Relaxed structures: CdS

Superlattices of CdS and HgS were built with (0001) interfaces. Each has n planes of Cd and then n of Hg, and n was varied. Each stands free: its atoms and lattice relaxed, so the two kinds of layer share one in-plane lattice. The two pure crystals are given unstrained, in the same structure.

CdHgS2 (P3m1), 1 + 1 superlattice, relaxed in PBE:
{"group": "P3m1", "cell": {"a": 4.219, "c": 6.866}, "sites": [["Cd", "1c", "2/3", "1/3", 0.4976], ["Hg", "1b", "1/3", "2/3", 0.0004], ["S", "1b", "1/3", "2/3", 0.3787], ["S", "1c", "2/3", "1/3", 0.8733]]}

CdHgS2 (P3m1), 2 + 2 superlattice, relaxed in PBE:
{"group": "P3m1", "cell": {"a": 4.219, "c": 13.737}, "sites": [["Cd", "1b", "1/3", "2/3", 0.0004], ["Cd", "1c", "2/3", "1/3", 0.2478], ["Hg", "1b", "1/3", "2/3", 0.4986], ["Hg", "1c", "2/3", "1/3", 0.7513], ["S", "1b", "1/3", "2/3", 0.1879], ["S", "1b", "1/3", "2/3", 0.6878], ["S", "1c", "2/3", "1/3", 0.4355], ["S", "1c", "2/3", "1/3", 0.9407]]}

CdHgS2 (P3m1), 3 + 3 superlattice, relaxed in PBE:
{"group": "P3m1", "cell": {"a": 4.218, "c": 20.609}, "sites": [["Cd", "1b", "1/3", "2/3", 0.9995], ["Cd", "1c", "2/3", "1/3", 0.1643], ["Cd", "1c", "2/3", "1/3", 0.8345], ["Hg", "1b", "1/3", "2/3", 0.3316], ["Hg", "1b", "1/3", "2/3", 0.6685], ["Hg", "1c", "2/3", "1/3", 0.4998], ["S", "1b", "1/3", "2/3", 0.1245], ["S", "1b", "1/3", "2/3", 0.4577], ["S", "1b", "1/3", "2/3", 0.7947], ["S", "1c", "2/3", "1/3", 0.2894], ["S", "1c", "2/3", "1/3", 0.626], ["S", "1c", "2/3", "1/3", 0.9595]]}

CdHgS2 (P3m1), 4 + 4 superlattice, relaxed in PBE:
{"group": "P3m1", "cell": {"a": 4.218, "c": 27.48}, "sites": [["Cd", "1b", "1/3", "2/3", 0.7515], ["Cd", "1b", "1/3", "2/3", 0.999], ["Cd", "1c", "2/3", "1/3", 0.1226], ["Cd", "1c", "2/3", "1/3", 0.8753], ["Hg", "1b", "1/3", "2/3", 0.248], ["Hg", "1b", "1/3", "2/3", 0.5006], ["Hg", "1c", "2/3", "1/3", 0.3743], ["Hg", "1c", "2/3", "1/3", 0.627], ["S", "1b", "1/3", "2/3", 0.0927], ["S", "1b", "1/3", "2/3", 0.3426], ["S", "1b", "1/3", "2/3", 0.5952], ["S", "1b", "1/3", "2/3", 0.8453], ["S", "1c", "2/3", "1/3", 0.2164], ["S", "1c", "2/3", "1/3", 0.4689], ["S", "1c", "2/3", "1/3", 0.7217], ["S", "1c", "2/3", "1/3", 0.969]]}
